Computed properties of Cs2NaNbOBr5 (I4mm)

This crystal was built from Cs2NaNbOF5 (I4mm) by replacing F by Br.

Structure relaxed by r2SCAN in the program VASP. Relaxed separately: PBEsol (GPAW) and the machine-learned potential SevenNet-0.

Computing times, on virtual CPUs of a shared Intel Xeon server
Method | k-points | One run
r2SCAN (VASP) | 6×6×6 | not given
r2SCAN (GPAW) | 6×6×6 | 12 min on 8 CPUs
PBEsol (GPAW) | 6×6×6 | 4 min on 8 CPUs
MGGAC (VASP) | 6×6×6 | not given
SevenNet-0 | n/a | under 1 s on 1 CPU
PBEsol+DMFT (w2dynamics) | 6×6×6 | not given
One run is the wall time to compute the 10-atom cell from scratch, at fixed geometry with those k-points, plus any analysis of its bands, orbitals and charges, which differs between methods. DMFT's k-points and times are for primitive cells, which can have fewer atoms, and one run covers its bands and all the iterations of its loop.

The formation energy's elemental references include the Br2 molecule. The density of states is a broadened average over interpolated bands, and can be 20% or more from the value at the Fermi level itself. A review of the runs doubts the density of states, as the average over energy may be far from the value at the Fermi level itself, and can even change the other way.

The crystal is tetragonal (I4mm). Its primitive cell in extended XYZ format, in Å:
10
Lattice="0 4.9561 -5.6074 0 4.9561 5.6074 5.6074 -4.9561 0" pbc="T T T"
O 0 0.382 0
Br 0 4.952 0
Br 0 2.411 -2.647
Br 2.647 2.411 0
Br 0 2.411 2.647
Br 2.96 -2.545 0
Na 0 7.911 0
Nb 0 2.126 0
Cs 2.804 4.928 2.804
Cs 2.804 4.928 -2.804

At 0 K, SevenNet-0 finds a vibration that is very soft or unstable.

Property | r2SCAN | PBEsol | SevenNet-0
Formation energy (eV/atom) | −1.909 | −1.724 | −1.688
Volume per atom (Å³) | 31.17 | 30.17 | 33.38
Density of states at E_F (states/eV per atom) | 0.49 | 0.46 | n/a

It has no band gap in r2SCAN, and the states at the Fermi level are mainly Nb d. The hybrid HSE06 in the program VASP has no result, as it failed a test of convergence. Dynamical mean-field theory (PBEsol+DMFT in w2dynamics; U = 3.1 eV and J = 0.48 eV on Nb d; a static U of 3 eV on Br p and 8 eV on O p) describes the paramagnet at 600 K. Such results depend on U and J, and a gap is typically 0.6 eV off. The paramagnet is an insulator, whose states are 80% Nb d just below the gap and 62% just above. It has a gap of about 0.7 eV and unscreened d moments of up to 1.0 μB.